Relaxed structures: SnPtS2Se2

In SnPtS2Se2, every Pt atom was replaced by Ti, Mo or Hf. Each began in the structure of SnPtS2Se2, and the atoms and the lattice relaxed within its symmetry.

SnPtS2Se2 (P3m1), relaxed in r2SCAN+rVV10:
{"group": "P3m1", "cell": {"a": 3.68, "c": 23.047}, "sites": [["Pt", "1b", "1/3", "2/3", 0.3083], ["Pt", "1c", "2/3", "1/3", 0.0664], ["S", "1a", 0, 0, 0.0148], ["S", "1b", "1/3", "2/3", 0.6201], ["S", "1c", "2/3", "1/3", 0.3597], ["S", "1c", "2/3", "1/3", 0.8869], ["Se", "1a", 0, 0, 0.2516], ["Se", "1a", 0, 0, 0.4863], ["Se", "1a", 0, 0, 0.7532], ["Se", "1b", "1/3", "2/3", 0.1229], ["Sn", "1b", "1/3", "2/3", 0.8234], ["Sn", "1c", "2/3", "1/3", 0.5565]]}

SnPtS2Se2 (P3m1), relaxed in rVV10:
{"group": "P3m1", "cell": {"a": 3.764, "c": 22.63}, "sites": [["Pt", "1b", "1/3", "2/3", 0.3093], ["Pt", "1c", "2/3", "1/3", 0.0663], ["S", "1a", 0, 0, 0.0131], ["S", "1b", "1/3", "2/3", 0.6226], ["S", "1c", "2/3", "1/3", 0.3621], ["S", "1c", "2/3", "1/3", 0.8887], ["Se", "1a", 0, 0, 0.2504], ["Se", "1a", 0, 0, 0.4834], ["Se", "1a", 0, 0, 0.7499], ["Se", "1b", "1/3", "2/3", 0.1247], ["Sn", "1b", "1/3", "2/3", 0.823], ["Sn", "1c", "2/3", "1/3", 0.5566]]}

SnTiS2Se2 (P3m1), relaxed in r2SCAN+rVV10:
{"group": "P3m1", "cell": {"a": 3.625, "c": 24.214}, "sites": [["S", "1a", 0, 0, 0.007], ["S", "1b", "1/3", "2/3", 0.6225], ["S", "1c", "2/3", "1/3", 0.3676], ["S", "1c", "2/3", "1/3", 0.8797], ["Se", "1a", 0, 0, 0.2519], ["Se", "1a", 0, 0, 0.4937], ["Se", "1a", 0, 0, 0.751], ["Se", "1b", "1/3", "2/3", 0.1225], ["Sn", "1b", "1/3", "2/3", 0.8185], ["Sn", "1c", "2/3", "1/3", 0.5612], ["Ti", "1b", "1/3", "2/3", 0.3154], ["Ti", "1c", "2/3", "1/3", 0.059]]}

SnTiS2Se2 (P3m1), relaxed in rVV10:
{"group": "P3m1", "cell": {"a": 3.685, "c": 23.959}, "sites": [["S", "1a", 0, 0, 0.0059], ["S", "1b", "1/3", "2/3", 0.6255], ["S", "1c", "2/3", "1/3", 0.368], ["S", "1c", "2/3", "1/3", 0.8819], ["Se", "1a", 0, 0, 0.2503], ["Se", "1a", 0, 0, 0.492], ["Se", "1a", 0, 0, 0.7486], ["Se", "1b", "1/3", "2/3", 0.1234], ["Sn", "1b", "1/3", "2/3", 0.8187], ["Sn", "1c", "2/3", "1/3", 0.5621], ["Ti", "1b", "1/3", "2/3", 0.3158], ["Ti", "1c", "2/3", "1/3", 0.0578]]}

SnMoS2Se2 (P3m1), unstable to distortion according to a learned potential, relaxed in r2SCAN+rVV10:
{"group": "P3m1", "cell": {"a": 3.543, "c": 24.324}, "sites": [["Mo", "1b", "1/3", "2/3", 0.3147], ["Mo", "1c", "2/3", "1/3", 0.0598], ["S", "1a", 0, 0, 0.0041], ["S", "1b", "1/3", "2/3", 0.6222], ["S", "1c", "2/3", "1/3", 0.3703], ["S", "1c", "2/3", "1/3", 0.8817], ["Se", "1a", 0, 0, 0.2491], ["Se", "1a", 0, 0, 0.4917], ["Se", "1a", 0, 0, 0.7513], ["Se", "1b", "1/3", "2/3", 0.1254], ["Sn", "1b", "1/3", "2/3", 0.8196], ["Sn", "1c", "2/3", "1/3", 0.56]]}

SnMoS2Se2 (P3m1), unstable to distortion according to a learned potential, relaxed in rVV10:
{"group": "P3m1", "cell": {"a": 3.611, "c": 24.178}, "sites": [["Mo", "1b", "1/3", "2/3", 0.3156], ["Mo", "1c", "2/3", "1/3", 0.0588], ["S", "1a", 0, 0, 0.0027], ["S", "1b", "1/3", "2/3", 0.6248], ["S", "1c", "2/3", "1/3", 0.3716], ["S", "1c", "2/3", "1/3", 0.8827], ["Se", "1a", 0, 0, 0.2485], ["Se", "1a", 0, 0, 0.4906], ["Se", "1a", 0, 0, 0.7487], ["Se", "1b", "1/3", "2/3", 0.1259], ["Sn", "1b", "1/3", "2/3", 0.8191], ["Sn", "1c", "2/3", "1/3", 0.561]]}

SnHfS2Se2 (P3m1), relaxed in r2SCAN+rVV10:
{"group": "P3m1", "cell": {"a": 3.717, "c": 24.444}, "sites": [["Hf", "1b", "1/3", "2/3", 0.3169], ["Hf", "1c", "2/3", "1/3", 0.0565], ["S", "1a", 0, 0, 0.0004], ["S", "1b", "1/3", "2/3", 0.6247], ["S", "1c", "2/3", "1/3", 0.3732], ["S", "1c", "2/3", "1/3", 0.8747], ["Se", "1a", 0, 0, 0.2517], ["Se", "1a", 0, 0, 0.4996], ["Se", "1a", 0, 0, 0.7497], ["Se", "1b", "1/3", "2/3", 0.1218], ["Sn", "1b", "1/3", "2/3", 0.8153], ["Sn", "1c", "2/3", "1/3", 0.5652]]}

SnHfS2Se2 (P3m1), relaxed in rVV10:
{"group": "P3m1", "cell": {"a": 3.78, "c": 24.2}, "sites": [["Hf", "1b", "1/3", "2/3", 0.3174], ["Hf", "1c", "2/3", "1/3", 0.0552], ["S", "1a", 0, 0, 0.9986], ["S", "1b", "1/3", "2/3", 0.6282], ["S", "1c", "2/3", "1/3", 0.3743], ["S", "1c", "2/3", "1/3", 0.8764], ["Se", "1a", 0, 0, 0.2505], ["Se", "1a", 0, 0, 0.4986], ["Se", "1a", 0, 0, 0.7469], ["Se", "1b", "1/3", "2/3", 0.1222], ["Sn", "1b", "1/3", "2/3", 0.815], ["Sn", "1c", "2/3", "1/3", 0.5666]]}

SnHfS2Se2 (P3m1), held on the lattice of SnPtS2Se2, relaxed in r2SCAN+rVV10:
{"group": "P3m1", "cell": {"a": 3.681, "c": 23.062}, "sites": [["Hf", "1b", "1/3", "2/3", 0.3175], ["Hf", "1c", "2/3", "1/3", 0.0554], ["S", "1a", 0, 0, 0.9959], ["S", "1b", "1/3", "2/3", 0.6291], ["S", "1c", "2/3", "1/3", 0.3772], ["S", "1c", "2/3", "1/3", 0.8779], ["Se", "1a", 0, 0, 0.2483], ["Se", "1a", 0, 0, 0.4968], ["Se", "1a", 0, 0, 0.7457], ["Se", "1b", "1/3", "2/3", 0.1246], ["Sn", "1b", "1/3", "2/3", 0.8152], ["Sn", "1c", "2/3", "1/3", 0.5662]]}

SnHfS2Se2 (P3m1), held on the lattice of SnPtS2Se2, relaxed in rVV10:
{"group": "P3m1", "cell": {"a": 3.764, "c": 22.634}, "sites": [["Hf", "1b", "1/3", "2/3", 0.3178], ["Hf", "1c", "2/3", "1/3", 0.0537], ["S", "1a", 0, 0, 0.9941], ["S", "1b", "1/3", "2/3", 0.6327], ["S", "1c", "2/3", "1/3", 0.378], ["S", "1c", "2/3", "1/3", 0.88], ["Se", "1a", 0, 0, 0.247], ["Se", "1a", 0, 0, 0.4957], ["Se", "1a", 0, 0, 0.7431], ["Se", "1b", "1/3", "2/3", 0.1247], ["Sn", "1b", "1/3", "2/3", 0.8154], ["Sn", "1c", "2/3", "1/3", 0.5676]]}
